Relaxed structures: In4Al3As7

One point defect at a time was put into In4Al3As7: Al-on-As antisite (next to 1 Al and 3 In); In vacancy (site 1 of 2). The perfect cell has 28 atoms. Its lattice was held, and the atoms relaxed.

A neutral Al-on-As antisite (next to 1 Al and 3 In) in In4Al3As7 (Imm2), 28-atom cell, relaxed in r2SCAN:
28
Lattice="4.1827 0 -5.9007 -4.1827 0 -5.9007 -2.0914 14.7091 -2.9504" pbc="T T T"
As -2.093 14.707 -14.656
As -0.056 8.409 -11.877
As 0 12.807 -11.706
In -2.092 3.961 -10.336
Al -2.09 12.916 -10.295
In -2.088 8.416 -10.179
Al -2.093 10.744 -9.018
As -2.092 6.15 -8.93
As -2.088 1.888 -8.721
As 2.089 1.935 -8.735
Al 0.002 2.003 -7.364
In -4.192 6.2 -7.393
In 0.008 6.234 -7.398
In -4.226 10.647 -7.342
In 0.043 10.647 -7.345
As -4.184 3.97 -6
As 0.002 4.021 -5.998
As 0.058 8.425 -5.97
As 0.002 0.112 -5.787
As 0 12.793 -5.801
In -2.092 8.464 -4.504
Al -2.092 0.027 -4.4
Al 2.092 0.003 -4.401
In -2.091 4.043 -4.431
Al -2.092 12.782 -4.428
As -2.091 6.273 -3.052
As -2.092 10.707 -3.097
Al -0.002 1.936 -1.46

A neutral Al-on-As antisite (next to 1 Al and 3 In) in In4Al3As7 (Imm2), 28-atom cell, relaxed in PBEsol:
28
Lattice="4.1765 0 -5.8842 -4.1765 0 -5.8842 -2.0883 14.6606 -2.9421" pbc="T T T"
As -2.088 14.655 -14.609
As 0.001 12.754 -11.672
In -2.086 3.949 -10.31
Al -2.09 12.884 -10.287
In -2.084 8.399 -10.167
Al -2.092 10.719 -8.994
As -2.088 6.141 -8.911
As -2.084 1.884 -8.696
As 2.088 1.929 -8.709
In -4.181 6.182 -7.373
In 0.004 6.212 -7.377
Al 0.004 1.993 -7.348
In -4.203 10.608 -7.326
In 0.021 10.607 -7.329
Al 0.001 14.659 -7.335
As -4.173 3.962 -5.979
As 0 4.01 -5.974
As -4.229 8.381 -5.959
As 0.055 8.395 -5.95
As 0.001 0.108 -5.766
As -0.003 12.744 -5.784
In -2.09 8.441 -4.487
Al -2.089 0.021 -4.388
In -2.087 4.032 -4.413
Al -2.09 12.732 -4.412
As -2.091 10.664 -3.071
As -2.089 6.255 -3.037
Al -0.001 1.927 -1.455

A neutral In vacancy (site 1 of 2) in In4Al3As7 (Imm2), 28-atom cell, relaxed in r2SCAN:
27
Lattice="4.1827 0 -5.9007 -4.1827 0 -5.9007 -2.0914 14.7091 -2.9504" pbc="T T T"
As -2.098 14.678 -14.659
As -0.008 12.596 -11.709
In -2.025 8.581 -10.376
In -2.087 4.053 -10.313
Al -2.098 12.651 -10.293
As -2.105 6.319 -8.967
As -2.285 10.679 -8.802
As -2.09 14.65 -8.758
As 2.094 1.843 -8.743
As -2.092 1.908 -8.744
Al -0.002 1.896 -7.353
In 0.002 6.233 -7.408
In -0.002 10.646 -7.437
In -4.18 6.451 -7.306
Al -4.186 14.568 -7.337
Al -0.003 14.663 -7.336
As -4.174 8.864 -6.161
As 0.004 3.973 -6.016
As -4.181 4.064 -6.033
As 0.003 8.435 -5.976
As -0.006 12.74 -5.78
In -2.148 8.574 -4.47
In -2.091 4.013 -4.414
Al -2.098 12.665 -4.393
As -2.072 6.294 -3.067
As -1.902 10.689 -2.902
Al 0.003 1.946 -1.445

A neutral In vacancy (site 1 of 2) in In4Al3As7 (Imm2), 28-atom cell, relaxed in PBEsol:
27
Lattice="4.1765 0 -5.8842 -4.1765 0 -5.8842 -2.0883 14.6606 -2.9421" pbc="T T T"
As -2.091 14.615 -14.606
As -0.006 12.387 -11.683
In -1.988 8.594 -10.379
In -2.077 4.049 -10.287
Al -2.093 12.563 -10.239
As -2.089 6.335 -8.965
As 2.091 1.81 -8.718
As -2.089 1.908 -8.717
As -2.349 10.605 -8.709
As -2.089 14.571 -8.718
In 0.004 6.215 -7.393
In -0.003 10.599 -7.432
Al -0.002 1.871 -7.323
In -4.176 6.531 -7.325
Al -4.179 14.442 -7.283
Al -0.002 14.599 -7.304
As -4.17 9.055 -6.244
As 0.004 3.962 -5.996
As -4.174 4.115 -6.035
As 0.002 8.407 -5.954
As -0.004 12.67 -5.747
In -2.182 8.584 -4.49
In -2.095 3.987 -4.399
Al -2.095 12.587 -4.356
As -2.081 6.3 -3.088
As -1.835 10.618 -2.828
Al 0.002 1.952 -1.428
